Tetragonal Cs4TlCl5 from first principles

The starting structure is a calculated one from the Alexandria database (agm003660701).

How was it computed?
We optimised the atoms and lattice with plane-wave HSE06, keeping the symmetry. We then ran r2SCAN+SOC on the result. For comparison we relaxed it with r2SCAN and the machine-learned potential MACE-MPA-0.

Computing times, on virtual CPUs of a shared AMD EPYC server
Method | k-points | One run
HSE06 | 4×4×4 | 1.8 min on 4 CPUs
r2SCAN | 4×4×4 | 58 s on 1 CPU
r2SCAN+SOC | 4×4×4 | 98 s on 2 CPUs
MACE-MPA-0 | n/a | under 1 s on 1 CPU
One run is the wall time to compute the 10-atom cell from scratch, at fixed geometry with those k-points, plus any analysis of its bands, orbitals and charges, which differs between methods.

What does the calculation predict?
Property | Method and value
Band gap (eV) | HSE06 gives 5.28, r2SCAN gives 4.67, r2SCAN+SOC gives 4.25
Formation energy (eV/atom) | HSE06 gives −1.888, r2SCAN gives −2.029, MACE-MPA-0 gives −1.877
Volume per atom (Å³) | HSE06 gives 41.97, r2SCAN gives 41.06, MACE-MPA-0 gives 42.32
Bulk modulus (GPa) | MACE-MPA-0 gives 12
Shear modulus (GPa) | MACE-MPA-0 gives 6
Debye temperature from elasticity (K) | MACE-MPA-0 gives 119

In HSE06 the gap is nearly direct.

What is known of its stability?
At 0 K, PBEsol in a DFT program finds no imaginary vibration at the zone centre.

Where are the atoms?
The crystal is tetragonal (I4). Its primitive cell in POSCAR format:
Cs4TlCl5
1.0
5.4732 -5.4732 -3.5023
-5.4732 5.4732 -3.5023
5.4732 5.4732 3.5023
Cl Cs Tl
5 4 1
Direct
0.0571 0.0571 0
0.7884 0.5943 0.3844
0.5943 0.2098 0.8059
0.2098 0.4039 0.6156
0.4039 0.7884 0.1941
0.2977 0.0979 0.397
0.0979 0.7009 0.8002
0.7009 0.9007 0.603
0.9007 0.2977 0.1998
0.4866 0.4866 0

Cs has 6 Cl at 3.46 to 3.58 Å; Tl has 6 Cl at 3.01 to 4.00 Å.